Orthorhombic LaSc2AlO6 from first principles

LaSc2AlO6 was derived from LaLu2AlO6 (Pmn21; itself made from LaLuO3 by substitution) by replacing Lu by Sc.

We optimised the atoms and lattice with plane-wave r2SCAN in VASP, keeping the symmetry. We then ran the hybrid HSE06 (VASP) on the result. For comparison we relaxed it with PBEsol (VASP).

Computing times, on virtual CPUs of a shared Intel Xeon server
Method | k-points | One run
r2SCAN (VASP) | 4×6×6 | 3.9 min on 16 CPUs
PBEsol (VASP) | 4×6×6 | 3 min on 8 CPUs
HSE06 (VASP) | 2×3×3 | 11 min on 16 CPUs
One run is the wall time to compute the 20-atom cell from scratch, at fixed geometry with those k-points, plus any analysis of its bands, orbitals and charges, which differs between methods.

A machine-learned potential finds that this structure, once disturbed, distorts and gains at least 25 meV per atom.

Property | r2SCAN | HSE06 | PBEsol
Band gap (eV) | 4.14 | 5.36 | 3.65
Formation energy (eV/atom) | −3.530 | n/a | −3.314
Volume per atom (Å³) | 12.02 | n/a | 11.82
Harmonic-mean electron mass (m_e) | 1.912 | n/a | n/a
Harmonic-mean hole mass (m_e) | 1.57 | n/a | n/a

In r2SCAN the gap is direct; the valence edge is mainly O p; the conduction edge is mainly Sc d.

At 0 K, the machine-learned potential MACE-MPA-0 finds it unstable, with imaginary vibration at the zone centre (down to 59i cm⁻¹).

{"space_group": "Pmn21 (No. 31)", "abc_angstrom": [8.209, 5.42, 5.403], "angles": [90, 90, 90], "sites": [["O", "4b", 0.3394, 0.0888, 0.6522], ["O", "4b", 0.2114, 0.4263, 0.323], ["O", "2a", 0, 0.8067, 0.6559], ["O", "2a", 0, 0.3776, 0.9405], ["Al", "2a", 0, 0.7279, 0.9826], ["La", "2a", 0, 0.2178, 0.4769], ["Sc", "4b", 0.2524, 0.7438, 0.4968]]}

La has 6 O at 2.23 to 2.75 Å; Sc has 6 O at 1.99 to 2.27 Å; Al has 4 O at 1.82 to 1.91 Å.